Relaxed structures: Hf2ZrV2Se10

Sheets with different numbers of layers were taken from layered Hf2ZrV2Se10, stacked as in the bulk. Each sheet stands free in vacuum, and its atoms and in-plane lattice relaxed.

Hf2ZrV2Se10 (C2/m), spin-polarized, relaxed in rVV10:
{"group": "C2/m", "cell": {"a": 13.835, "b": 3.669, "c": 14.116, "beta": 91.7}, "sites": [["Hf", "4i", 0.1952, 0.5, 0.1041], ["Se", "4i", 0.0282, 0.5, 0.1917], ["Se", "4i", 0.0703, 0, 0.6235], ["Se", "4i", 0.1283, 0, 0.9789], ["Se", "4i", 0.1705, 0.5, 0.4119], ["Se", "4i", 0.2342, 0.5, 0.7757], ["V", "4i", 0.0976, 0, 0.3039], ["Zr", "2d", 0, 0.5, 0.5]]}

A sheet of Hf2ZrV2Se10 (C2/m), 1 layer, spin-polarized, relaxed in r2SCAN+D3(BJ):
15
Lattice="3.6358 0 0 -1.8179 15.6994 0 0 0 16.2478" pbc="T T F"
Se 0 5.173 6.52
Se 0 11.417 6.55
Se 1.818 14.652 6.531
Se 1.818 2.215 6.613
Se 1.818 8.461 6.605
Hf 1.818 0.073 8.121
V 0 3.192 8.12
Zr 1.818 6.275 8.124
V 0 9.358 8.128
Hf 1.818 12.478 8.127
Se 1.818 4.089 9.643
Se 1.818 10.335 9.635
Se 0 1.133 9.698
Se 0 7.377 9.728
Se 0 13.598 9.717

A sheet of Hf2ZrV2Se10 (C2/m), 1 layer, spin-polarized, relaxed in rVV10:
15
Lattice="3.6571 0 0 -1.8285 15.8596 0 0 0 16.2478" pbc="T T F"
Se 0 5.218 6.491
Se 0 11.518 6.52
Se 1.829 14.8 6.5
Se 1.829 2.246 6.584
Se 1.829 8.546 6.572
Hf 1.829 0.076 8.123
V 0 3.233 8.119
Zr 1.829 6.339 8.124
V 0 9.445 8.129
Hf 1.829 12.602 8.125
Se 0 1.16 9.728
Se 1.829 4.132 9.676
Se 1.829 10.433 9.663
Se 0 13.738 9.747
Se 0 7.46 9.757

A sheet of Hf2ZrV2Se10 (C2/m), 2 layers, spin-polarized, relaxed in r2SCAN+D3(BJ):
30
Lattice="3.632 0 0 -1.816 15.6971 0 0 0 22.3867" pbc="T T F"
Se 0 5.167 6.509
Se 0 11.399 6.537
Se 1.816 14.64 6.493
Se 1.816 2.228 6.595
Se 1.816 8.464 6.602
Hf 1.816 0.075 8.073
V 0 3.187 8.13
Zr 1.816 6.272 8.103
V 0 9.348 8.147
Hf 1.816 12.477 8.101
Se 1.816 4.092 9.64
Se 1.816 10.343 9.627
Se 0 1.116 9.662
Se 0 7.366 9.714
Se 0 13.606 9.681
Se 1.816 2.033 12.673
Se 0 5.308 12.747
Se 1.816 8.284 12.725
Se 0 11.491 12.705
Se 1.816 14.754 12.76
V 1.816 0.052 14.239
Zr 0 3.128 14.284
V 1.816 6.213 14.256
Hf 0 9.325 14.314
Hf 1.816 12.62 14.285
Se 0 0.936 15.785
Se 0 7.172 15.792
Se 0 13.698 15.849
Se 1.816 4.233 15.878
Se 1.816 10.457 15.894

A sheet of Hf2ZrV2Se10 (C2/m), 2 layers, spin-polarized, relaxed in rVV10:
30
Lattice="3.66 0 0 -1.83 15.8717 0 0 0 22.3867" pbc="T T F"
Se 0 5.209 6.477
Se 0 11.509 6.515
Se 1.83 14.8 6.455
Se 1.83 2.267 6.565
Se 1.83 8.565 6.576
Hf 1.83 0.079 8.057
V 0 3.217 8.146
Zr 1.83 6.339 8.083
Hf 1.83 12.613 8.1
V 0 9.439 8.169
Se 0 1.137 9.687
Se 1.83 4.146 9.674
Se 0 7.446 9.738
Se 1.83 10.454 9.664
Se 0 13.766 9.709
Se 1.83 2.059 12.649
Se 0 5.359 12.713
Se 1.83 8.368 12.7
Se 0 11.61 12.678
Se 1.83 14.922 12.722
V 1.83 0.066 14.218
V 1.83 6.287 14.241
Zr 0 3.166 14.304
Hf 0 9.426 14.33
Hf 1.83 12.763 14.287
Se 0 0.939 15.81
Se 0 7.238 15.821
Se 1.83 4.296 15.91
Se 1.83 10.576 15.932
Se 0 13.867 15.871
